Relaxed structures: TiNi2Si3

Films of TiNi2Si3 with (101) faces were cut to different thicknesses. Each has the bulk's composition, and bare surfaces. Indices refer to the conventional cell of the ordered crystal (I4/mmm). The in-plane lattice was held at the bulk's, and all atoms relaxed.

The (101) surface of TiNi2Si3 (I4/mmm), 3.7 Å film, relaxed in r2SCAN:
12
Lattice="11.8776 -0.0064 0 -0.5779 3.6648 0 0 0 16.2792" pbc="T T F"
Si 10.117 3.472 6.418
Si 6.997 1.102 6.617
Ni 9.242 1.457 6.934
Si 11.532 1.817 7.181
Ni 5.728 2.78 7.352
Ti 7.96 3.132 8.065
Ti 4.494 0.708 8.215
Ni 6.726 1.06 8.927
Si 0.922 2.023 9.099
Ni 3.212 2.384 9.346
Si 5.456 2.738 9.662
Si 2.337 0.368 9.861

The (101) surface of TiNi2Si3 (I4/mmm), 3.7 Å film, relaxed in PBEsol:
12
Lattice="11.8619 -0.004 0 -0.5764 3.6518 0 0 0 16.2792" pbc="T T F"
Si 10.079 3.458 6.423
Si 7.002 1.102 6.62
Ni 9.23 1.453 6.964
Si 11.535 1.816 7.165
Ni 5.715 2.77 7.353
Ti 7.948 3.122 8.08
Ti 4.49 0.707 8.199
Ni 6.723 1.059 8.926
Si 0.904 2.013 9.114
Ni 3.208 2.376 9.315
Si 5.436 2.727 9.659
Si 2.359 0.371 9.857

The (101) surface of TiNi2Si3 (I4/mmm), 7.3 Å film, relaxed in r2SCAN:
24
Lattice="11.8776 -0.0064 0 -0.5779 3.6648 0 0 0 19.9294" pbc="T T F"
Si 7.12 1.121 6.864
Si 10.133 3.47 6.865
Ni 9.345 1.468 7.252
Ni 5.71 2.777 7.371
Si 11.536 1.819 7.867
Si 1.961 2.186 8.026
Ti 4.006 0.631 8.149
Ti 7.925 3.13 8.517
Ni 6.409 1.009 9.08
Si 4.899 2.649 9.466
Ni 10.19 1.606 9.695
Si 2.003 0.315 9.809
Si 11.028 3.616 10.12
Ni 2.841 2.325 10.234
Si 8.132 1.282 10.463
Ni 6.622 2.922 10.849
Ti 5.106 0.802 11.413
Ti 9.025 3.3 11.781
Si 11.07 1.745 11.904
Si 1.495 2.112 12.062
Ni 7.321 1.155 12.558
Ni 3.686 2.464 12.677
Si 2.898 0.461 13.064
Si 5.912 2.81 13.066

The (101) surface of TiNi2Si3 (I4/mmm), 7.3 Å film, relaxed in PBEsol:
24
Lattice="11.8619 -0.004 0 -0.5764 3.6518 0 0 0 19.9294" pbc="T T F"
Si 7.16 1.127 6.879
Si 10.153 3.469 6.903
Ni 9.366 1.474 7.29
Ni 5.726 2.772 7.366
Si 11.553 1.82 7.936
Si 1.989 2.184 8.006
Ti 4.016 0.632 8.144
Ti 7.944 3.122 8.553
Ni 6.415 1.01 9.074
Si 4.903 2.643 9.449
Ni 10.159 1.599 9.718
Si 2.007 0.315 9.813
Si 11.008 3.605 10.116
Ni 2.856 2.321 10.212
Si 8.112 1.277 10.48
Ni 6.599 2.91 10.855
Ti 5.071 0.798 11.376
Ti 8.998 3.288 11.785
Si 11.026 1.736 11.923
Si 1.461 2.1 11.993
Ni 7.289 1.148 12.563
Ni 3.648 2.446 12.639
Si 2.862 0.451 13.027
Si 5.854 2.793 13.05

The (101) surface of TiNi2Si3 (I4/mmm), 11.0 Å film, relaxed in r2SCAN:
36
Lattice="11.8776 -0.0064 0 -0.5779 3.6648 0 0 0 23.5796" pbc="T T F"
Si 10.111 3.474 6.913
Si 7.171 1.131 7.053
Ni 9.385 1.482 7.383
Ni 5.788 2.791 7.536
Si 2.032 2.199 7.716
Si 11.582 1.825 7.883
Ti 4.188 0.66 7.989
Ti 7.993 3.136 8.684
Ni 6.455 1.018 9.294
Si 2.065 0.325 9.53
Si 4.952 2.659 9.564
Ni 10.257 1.616 9.808
Ni 2.865 2.329 9.864
Si 11.127 3.631 10.056
Si 8.213 1.294 10.668
Ni 6.614 2.92 10.993
Ti 4.366 0.688 11.445
Si 11.581 1.825 11.729
Si 2.028 2.197 11.85
Ti 9.242 3.334 12.135
Ni 6.994 1.102 12.586
Si 5.395 2.728 12.912
Si 2.481 0.391 13.524
Ni 10.744 1.693 13.716
Ni 3.351 2.406 13.772
Si 0.244 0.039 14.049
Si 8.656 1.364 14.015
Ni 7.153 3.005 14.285
Ti 5.615 0.886 14.896
Ti 9.42 3.362 15.591
Si 2.026 2.197 15.697
Si 11.576 1.823 15.864
Ni 7.82 1.231 16.044
Ni 4.223 2.54 16.197
Si 6.437 2.891 16.527
Si 3.497 0.548 16.666

The (101) surface of TiNi2Si3 (I4/mmm), 11.0 Å film, relaxed in PBEsol:
36
Lattice="11.8619 -0.004 0 -0.5764 3.6518 0 0 0 23.5796" pbc="T T F"
Si 10.129 3.467 6.959
Si 7.197 1.133 7.085
Ni 9.4 1.48 7.429
Ni 5.796 2.783 7.557
Si 2.068 2.197 7.709
Si -0.253 1.833 7.935
Ti 4.199 0.661 8.017
Ti 8.007 3.132 8.722
Ni 6.46 1.017 9.312
Si 2.069 0.325 9.548
Si 4.957 2.651 9.587
Ni 10.245 1.612 9.831
Ni 2.871 2.323 9.859
Si 11.114 3.621 10.044
Si 8.216 1.294 10.686
Ni 6.629 2.915 11.001
Ti 4.354 0.685 11.447
Si 11.567 1.821 11.742
Si 2.024 2.189 11.838
Ti 9.237 3.325 12.132
Ni 6.962 1.096 12.579
Si 5.375 2.717 12.893
Si 2.477 0.39 13.535
Ni 10.72 1.688 13.721
Ni 3.346 2.398 13.749
Si 0.237 0.038 14.031
Si 8.635 1.36 13.992
Ni 7.131 2.994 14.268
Ti 5.584 0.879 14.858
Si 1.982 2.182 15.645
Ti 9.392 3.35 15.562
Si 11.523 1.814 15.871
Ni 7.795 1.227 16.023
Ni 4.191 2.531 16.151
Si 6.394 2.878 16.494
Si 3.462 0.544 16.62
